Relaxed structures: Ta3Mn3Sb2

Biaxial strain was applied to Ta3Mn3Sb2 in the (010) plane. Positive strain is tensile. Indices refer to the conventional cell of the ordered crystal (Pmm2). On the tetragonal axes of the simpler crystal in which Mn and Ta aren't told apart, (010) is of the type {100}. The atoms and the rest of the lattice relaxed, so that the only stress is the imposed one.

Ta3Mn3Sb2 (Pmm2), -2.4% biaxial strain in the (010) plane, spin-polarized, relaxed in PBE:
{"group": "Pmm2", "cell": {"a": 4.954, "b": 5.292, "c": 4.923}, "sites": [["Mn", "1b", 0, 0.5, 0.2368], ["Mn", "2e", 0.2532, 0, 0.5213], ["Sb", "1a", 0, 0, 0.0332], ["Sb", "1d", 0.5, 0.5, 0.477], ["Ta", "1b", 0, 0.5, 0.743], ["Ta", "2h", 0.5, 0.2502, 0.9837]]}

Ta3Mn3Sb2 (Pmm2), -1.2% biaxial strain in the (010) plane, spin-polarized, relaxed in PBE:
{"group": "Pmm2", "cell": {"a": 5.015, "b": 5.248, "c": 4.984}, "sites": [["Mn", "1b", 0, 0.5, 0.2369], ["Mn", "2e", 0.2526, 0, 0.5229], ["Sb", "1a", 0, 0, 0.0358], ["Sb", "1d", 0.5, 0.5, 0.4761], ["Ta", "1b", 0, 0.5, 0.7413], ["Ta", "2h", 0.5, 0.2505, 0.9821]]}

Ta3Mn3Sb2 (Pmm2), +1.2% biaxial strain in the (010) plane, spin-polarized, relaxed in PBE:
{"group": "Pmm2", "cell": {"a": 5.136, "b": 5.171, "c": 5.105}, "sites": [["Mn", "1b", 0, 0.5, 0.2386], ["Mn", "2e", 0.2515, 0, 0.5261], ["Sb", "1a", 0, 0, 0.0407], ["Sb", "1d", 0.5, 0.5, 0.4738], ["Ta", "1b", 0, 0.5, 0.738], ["Ta", "2h", 0.5, 0.2508, 0.9783]]}

Ta3Mn3Sb2 (Pmm2), +2.4% biaxial strain in the (010) plane, spin-polarized, relaxed in PBE:
{"group": "Pmm2", "cell": {"a": 5.137, "b": 5.197, "c": 5.165}, "sites": [["Mn", "1c", 0.5, 0, 0.7598], ["Mn", "2g", 0, 0.251, 0.4722], ["Sb", "1a", 0, 0, 0.9568], ["Sb", "1d", 0.5, 0.5, 0.5276], ["Ta", "1c", 0.5, 0, 0.2637], ["Ta", "2f", 0.2508, 0.5, 0.0238]]}

Ta3Mn3Sb2 (Pmm2), +2.4% biaxial strain in the (010) plane, other dimensions held, spin-polarized, relaxed in PBE:
{"group": "Pmm2", "cell": {"a": 5.197, "b": 5.208, "c": 5.165}, "sites": [["Mn", "1b", 0, 0.5, 0.2391], ["Mn", "2e", 0.2516, 0, 0.5283], ["Sb", "1a", 0, 0, 0.0424], ["Sb", "1d", 0.5, 0.5, 0.4724], ["Ta", "1b", 0, 0.5, 0.7376], ["Ta", "2h", 0.5, 0.2509, 0.976]]}
